Relaxed structures: La2OSeF2

Hydrostatic pressure was applied to La2OSeF2. The atoms and the lattice relaxed at each pressure.

La2OSeF2 (R-3m), relaxed in r2SCAN (VASP):
{"group": "R-3m", "cell": {"a": 4.149, "c": 44.588}, "sites": [["F", "6c", 0, 0, 0.0358], ["F", "6c", 0, 0, 0.348], ["La", "6c", 0, 0, 0.1332], ["La", "6c", 0, 0, 0.2934], ["O", "6c", 0, 0, 0.1862], ["Se", "6c", 0, 0, 0.4207]]}

La2OSeF2 (R-3m), relaxed in PBEsol (VASP):
{"group": "R-3m", "cell": {"a": 4.11, "c": 44.138}, "sites": [["F", "6c", 0, 0, 0.0363], ["F", "6c", 0, 0, 0.3481], ["La", "6c", 0, 0, 0.1331], ["La", "6c", 0, 0, 0.2931], ["O", "6c", 0, 0, 0.1864], ["Se", "6c", 0, 0, 0.4208]]}

La2OSeF2 (R-3m), at 4 GPa, relaxed in r2SCAN (VASP):
{"group": "R-3m", "cell": {"a": 4.103, "c": 43.922}, "sites": [["F", "6c", 0, 0, 0.0356], ["F", "6c", 0, 0, 0.3482], ["La", "6c", 0, 0, 0.1328], ["La", "6c", 0, 0, 0.2932], ["O", "6c", 0, 0, 0.1866], ["Se", "6c", 0, 0, 0.4206]]}

La2OSeF2 (R-3m), at 4 GPa, relaxed in PBEsol (VASP):
{"group": "R-3m", "cell": {"a": 4.066, "c": 43.47}, "sites": [["F", "6c", 0, 0, 0.0361], ["F", "6c", 0, 0, 0.3483], ["La", "6c", 0, 0, 0.1328], ["La", "6c", 0, 0, 0.2929], ["O", "6c", 0, 0, 0.1867], ["Se", "6c", 0, 0, 0.4208]]}

La2OSeF2 (R-3m), at 8 GPa, relaxed in r2SCAN (VASP):
{"group": "R-3m", "cell": {"a": 4.064, "c": 43.339}, "sites": [["F", "6c", 0, 0, 0.0353], ["F", "6c", 0, 0, 0.3483], ["La", "6c", 0, 0, 0.1326], ["La", "6c", 0, 0, 0.293], ["O", "6c", 0, 0, 0.1868], ["Se", "6c", 0, 0, 0.4206]]}

La2OSeF2 (R-3m), at 8 GPa, relaxed in PBEsol (VASP):
{"group": "R-3m", "cell": {"a": 4.029, "c": 42.887}, "sites": [["F", "6c", 0, 0, 0.0358], ["F", "6c", 0, 0, 0.3484], ["La", "6c", 0, 0, 0.1325], ["La", "6c", 0, 0, 0.2928], ["O", "6c", 0, 0, 0.187], ["Se", "6c", 0, 0, 0.4208]]}

La2OSeF2 (R-3m), at 12 GPa, relaxed in r2SCAN (VASP):
{"group": "R-3m", "cell": {"a": 4.03, "c": 42.818}, "sites": [["F", "6c", 0, 0, 0.035], ["F", "6c", 0, 0, 0.3484], ["La", "6c", 0, 0, 0.1324], ["La", "6c", 0, 0, 0.2929], ["O", "6c", 0, 0, 0.1871], ["Se", "6c", 0, 0, 0.4206]]}

La2OSeF2 (R-3m), at 12 GPa, relaxed in PBEsol (VASP):
{"group": "R-3m", "cell": {"a": 3.997, "c": 42.365}, "sites": [["F", "6c", 0, 0, 0.0355], ["F", "6c", 0, 0, 0.3485], ["La", "6c", 0, 0, 0.1323], ["La", "6c", 0, 0, 0.2926], ["O", "6c", 0, 0, 0.1872], ["Se", "6c", 0, 0, 0.4208]]}

La2OSeF2 (R-3m), at 16 GPa, relaxed in r2SCAN (VASP):
{"group": "R-3m", "cell": {"a": 4.001, "c": 42.353}, "sites": [["F", "6c", 0, 0, 0.0347], ["F", "6c", 0, 0, 0.3485], ["La", "6c", 0, 0, 0.1322], ["La", "6c", 0, 0, 0.2927], ["O", "6c", 0, 0, 0.1872], ["Se", "6c", 0, 0, 0.4206]]}

La2OSeF2 (R-3m), at 16 GPa, relaxed in PBEsol (VASP):
{"group": "R-3m", "cell": {"a": 3.968, "c": 41.9}, "sites": [["F", "6c", 0, 0, 0.0352], ["F", "6c", 0, 0, 0.3486], ["La", "6c", 0, 0, 0.1321], ["La", "6c", 0, 0, 0.2925], ["O", "6c", 0, 0, 0.1874], ["Se", "6c", 0, 0, 0.4208]]}
